Crystal record: CsK3Sc4Te8 (Imm2)

This crystal was derived from RbScTe2 (P63/mmc) by replacing Rb by Cs, then replacing 75% of the Cs by K in an ordered pattern.

How was it computed?
Structure relaxed by r2SCAN in the program VASP. Also run on that structure: the hybrid HSE06 (VASP). Relaxed separately: PBEsol (VASP).

Computing times, on virtual CPUs of a shared Intel Xeon server
Method | k-points | One run
r2SCAN (VASP) | 6×6×6 | 8.3 min on 16 CPUs
PBEsol (VASP) | 6×6×6 | 3.6 min on 16 CPUs
HSE06 (VASP) | 3×3×3 | 21 min on 16 CPUs
One run is the wall time to compute the 16-atom cell from scratch, at fixed geometry with those k-points, plus any analysis of its bands, orbitals and charges, which differs between methods.

Spin-orbit coupling is left out of the properties listed below, though the crystal holds Te.

Where are the atoms?
Orthorhombic, Imm2 (No. 44), with a = 4.319 Å, b = 33.433 Å, c = 7.474 Å
Sc 4d (0, 0.3729, 0.999), 4d (0, 0.1290, 0.001)
K 2b (1/2, 0, 0.166), 4d (0, 0.2506, 0.333)
Cs 2a (0, 0, 0.670)
Te 4d (0, 0.3231, 0.670), 4d (0, 0.1758, 0.664), 4d (0, 0.0787, 0.327), 4d (0, 0.4192, 0.339)

Cs has 6 Te at 3.67 to 3.68 Å; K has 6 Te at 3.49 to 3.64 Å; Sc has 6 Te at 2.95 to 2.99 Å.

What does the calculation predict?
Property | Method and value
Band gap (eV) | r2SCAN gives 1.18, HSE06 gives 1.63, PBEsol gives 0.69
Formation energy (eV/atom) | r2SCAN gives −1.479, PBEsol gives −1.238
Volume per atom (Å³) | r2SCAN gives 33.73, PBEsol gives 32.26
Harmonic-mean hole mass (m_e) | r2SCAN gives 0.36, PBEsol gives 0.31

In r2SCAN the gap is nearly direct in this ordered cell; the valence edge is mainly Te p; the conduction edge is mainly Sc d.

What is known of its stability?
At 0 K, the machine-learned potential PET-OMat-S finds no imaginary vibration in a supercell of 32 atoms. Its r2SCAN energy of mixing from CsScTe2 and KScTe2 in the P63/mmc structure is +6 meV/atom.